Relaxed structures: Hf3Zr2S5Te5

Biaxial strain was applied to Hf3Zr2S5Te5 in the (0001) plane. Positive strain is tensile. Indices refer to the conventional cell of the ordered crystal (P3m1). The atoms and the rest of the lattice relaxed, so that the only stress is the imposed one.

Hf3Zr2S5Te5 (P3m1), relaxed in r2SCAN+D3(BJ) (VASP):
{"group": "P3m1", "cell": {"a": 3.79, "c": 31.837}, "sites": [["Hf", "1a", 0, 0, 0.3833], ["Hf", "1a", 0, 0, 0.6039], ["Hf", "1a", 0, 0, 0.8039], ["S", "1b", "1/3", "2/3", 0.0486], ["S", "1b", "1/3", "2/3", 0.249], ["S", "1b", "1/3", "2/3", 0.8465], ["S", "1c", "2/3", "1/3", 0.3431], ["S", "1c", "2/3", "1/3", 0.7613], ["Te", "1b", "1/3", "2/3", 0.442], ["Te", "1b", "1/3", "2/3", 0.6612], ["Te", "1c", "2/3", "1/3", 0.1477], ["Te", "1c", "2/3", "1/3", 0.5466], ["Te", "1c", "2/3", "1/3", 0.9474], ["Zr", "1a", 0, 0, 0.0075], ["Zr", "1a", 0, 0, 0.2079]]}

Hf3Zr2S5Te5 (P3m1), +0.5% biaxial strain in the (0001) plane, relaxed in r2SCAN+D3(BJ) (VASP):
{"group": "P3m1", "cell": {"a": 3.809, "c": 31.745}, "sites": [["Hf", "1a", 0, 0, 0.3833], ["Hf", "1a", 0, 0, 0.6039], ["Hf", "1a", 0, 0, 0.804], ["S", "1b", "1/3", "2/3", 0.0484], ["S", "1b", "1/3", "2/3", 0.2487], ["S", "1b", "1/3", "2/3", 0.8464], ["S", "1c", "2/3", "1/3", 0.3433], ["S", "1c", "2/3", "1/3", 0.7615], ["Te", "1b", "1/3", "2/3", 0.4419], ["Te", "1b", "1/3", "2/3", 0.6611], ["Te", "1c", "2/3", "1/3", 0.1478], ["Te", "1c", "2/3", "1/3", 0.5468], ["Te", "1c", "2/3", "1/3", 0.9475], ["Zr", "1a", 0, 0, 0.0075], ["Zr", "1a", 0, 0, 0.2079]]}

Hf3Zr2S5Te5 (P3m1), +0.5% biaxial strain in the (0001) plane, relaxed in PBE+D3(BJ) (VASP):
{"group": "P3m1", "cell": {"a": 3.755, "c": 31.077}, "sites": [["Hf", "1a", 0, 0, 0.384], ["Hf", "1a", 0, 0, 0.6035], ["Hf", "1a", 0, 0, 0.8038], ["S", "1b", "1/3", "2/3", 0.0504], ["S", "1b", "1/3", "2/3", 0.2503], ["S", "1b", "1/3", "2/3", 0.8484], ["S", "1c", "2/3", "1/3", 0.3421], ["S", "1c", "2/3", "1/3", 0.7591], ["Te", "1b", "1/3", "2/3", 0.4453], ["Te", "1b", "1/3", "2/3", 0.6631], ["Te", "1c", "2/3", "1/3", 0.1454], ["Te", "1c", "2/3", "1/3", 0.5439], ["Te", "1c", "2/3", "1/3", 0.9453], ["Zr", "1a", 0, 0, 0.0077], ["Zr", "1a", 0, 0, 0.2078]]}

Hf3Zr2S5Te5 (P3m1), +1% biaxial strain in the (0001) plane, relaxed in r2SCAN+D3(BJ) (VASP):
{"group": "P3m1", "cell": {"a": 3.828, "c": 31.652}, "sites": [["Hf", "1a", 0, 0, 0.3833], ["Hf", "1a", 0, 0, 0.6039], ["Hf", "1a", 0, 0, 0.804], ["S", "1b", "1/3", "2/3", 0.0482], ["S", "1b", "1/3", "2/3", 0.2485], ["S", "1b", "1/3", "2/3", 0.8462], ["S", "1c", "2/3", "1/3", 0.3435], ["S", "1c", "2/3", "1/3", 0.7617], ["Te", "1b", "1/3", "2/3", 0.4419], ["Te", "1b", "1/3", "2/3", 0.661], ["Te", "1c", "2/3", "1/3", 0.1479], ["Te", "1c", "2/3", "1/3", 0.5469], ["Te", "1c", "2/3", "1/3", 0.9476], ["Zr", "1a", 0, 0, 0.0075], ["Zr", "1a", 0, 0, 0.2079]]}

Hf3Zr2S5Te5 (P3m1), +1% biaxial strain in the (0001) plane, relaxed in PBE+D3(BJ) (VASP):
{"group": "P3m1", "cell": {"a": 3.774, "c": 31.006}, "sites": [["Hf", "1a", 0, 0, 0.3839], ["Hf", "1a", 0, 0, 0.6035], ["Hf", "1a", 0, 0, 0.8038], ["S", "1b", "1/3", "2/3", 0.0502], ["S", "1b", "1/3", "2/3", 0.2501], ["S", "1b", "1/3", "2/3", 0.8482], ["S", "1c", "2/3", "1/3", 0.3423], ["S", "1c", "2/3", "1/3", 0.7594], ["Te", "1b", "1/3", "2/3", 0.4451], ["Te", "1b", "1/3", "2/3", 0.663], ["Te", "1c", "2/3", "1/3", 0.1455], ["Te", "1c", "2/3", "1/3", 0.544], ["Te", "1c", "2/3", "1/3", 0.9454], ["Zr", "1a", 0, 0, 0.0077], ["Zr", "1a", 0, 0, 0.2079]]}

Hf3Zr2S5Te5 (P3m1), +1.5% biaxial strain in the (0001) plane, relaxed in r2SCAN+D3(BJ) (VASP):
{"group": "P3m1", "cell": {"a": 3.847, "c": 31.561}, "sites": [["Hf", "1a", 0, 0, 0.3833], ["Hf", "1a", 0, 0, 0.6039], ["Hf", "1a", 0, 0, 0.804], ["S", "1b", "1/3", "2/3", 0.048], ["S", "1b", "1/3", "2/3", 0.2484], ["S", "1b", "1/3", "2/3", 0.846], ["S", "1c", "2/3", "1/3", 0.3437], ["S", "1c", "2/3", "1/3", 0.7619], ["Te", "1b", "1/3", "2/3", 0.4418], ["Te", "1b", "1/3", "2/3", 0.6608], ["Te", "1c", "2/3", "1/3", 0.1481], ["Te", "1c", "2/3", "1/3", 0.5471], ["Te", "1c", "2/3", "1/3", 0.9477], ["Zr", "1a", 0, 0, 0.0075], ["Zr", "1a", 0, 0, 0.208]]}

Hf3Zr2S5Te5 (P3m1), +1.5% biaxial strain in the (0001) plane, relaxed in PBE+D3(BJ) (VASP):
{"group": "P3m1", "cell": {"a": 3.793, "c": 30.928}, "sites": [["Hf", "1a", 0, 0, 0.3839], ["Hf", "1a", 0, 0, 0.6034], ["Hf", "1a", 0, 0, 0.8038], ["S", "1b", "1/3", "2/3", 0.05], ["S", "1b", "1/3", "2/3", 0.25], ["S", "1b", "1/3", "2/3", 0.848], ["S", "1c", "2/3", "1/3", 0.3424], ["S", "1c", "2/3", "1/3", 0.7596], ["Te", "1b", "1/3", "2/3", 0.445], ["Te", "1b", "1/3", "2/3", 0.6628], ["Te", "1c", "2/3", "1/3", 0.1457], ["Te", "1c", "2/3", "1/3", 0.544], ["Te", "1c", "2/3", "1/3", 0.9456], ["Zr", "1a", 0, 0, 0.0078], ["Zr", "1a", 0, 0, 0.208]]}

Hf3Zr2S5Te5 (P3m1), +1.5% biaxial strain in the (0001) plane, other dimensions held, relaxed in r2SCAN+D3(BJ) (VASP):
{"group": "P3m1", "cell": {"a": 3.847, "c": 31.837}, "sites": [["Hf", "1a", 0, 0, 0.3834], ["Hf", "1a", 0, 0, 0.6038], ["Hf", "1a", 0, 0, 0.8038], ["S", "1b", "1/3", "2/3", 0.0478], ["S", "1b", "1/3", "2/3", 0.2482], ["S", "1b", "1/3", "2/3", 0.8456], ["S", "1c", "2/3", "1/3", 0.344], ["S", "1c", "2/3", "1/3", 0.762], ["Te", "1b", "1/3", "2/3", 0.4414], ["Te", "1b", "1/3", "2/3", 0.6602], ["Te", "1c", "2/3", "1/3", 0.1487], ["Te", "1c", "2/3", "1/3", 0.5473], ["Te", "1c", "2/3", "1/3", 0.9482], ["Zr", "1a", 0, 0, 0.0076], ["Zr", "1a", 0, 0, 0.2081]]}

Hf3Zr2S5Te5 (P3m1), +1.5% biaxial strain in the (0001) plane, other dimensions held, relaxed in PBE+D3(BJ) (VASP):
{"group": "P3m1", "cell": {"a": 3.793, "c": 31.147}, "sites": [["Hf", "1a", 0, 0, 0.384], ["Hf", "1a", 0, 0, 0.6032], ["Hf", "1a", 0, 0, 0.8037], ["S", "1b", "1/3", "2/3", 0.0498], ["S", "1b", "1/3", "2/3", 0.2498], ["S", "1b", "1/3", "2/3", 0.8477], ["S", "1c", "2/3", "1/3", 0.3428], ["S", "1c", "2/3", "1/3", 0.7597], ["Te", "1b", "1/3", "2/3", 0.4447], ["Te", "1b", "1/3", "2/3", 0.6623], ["Te", "1c", "2/3", "1/3", 0.1461], ["Te", "1c", "2/3", "1/3", 0.5442], ["Te", "1c", "2/3", "1/3", 0.946], ["Zr", "1a", 0, 0, 0.0078], ["Zr", "1a", 0, 0, 0.208]]}
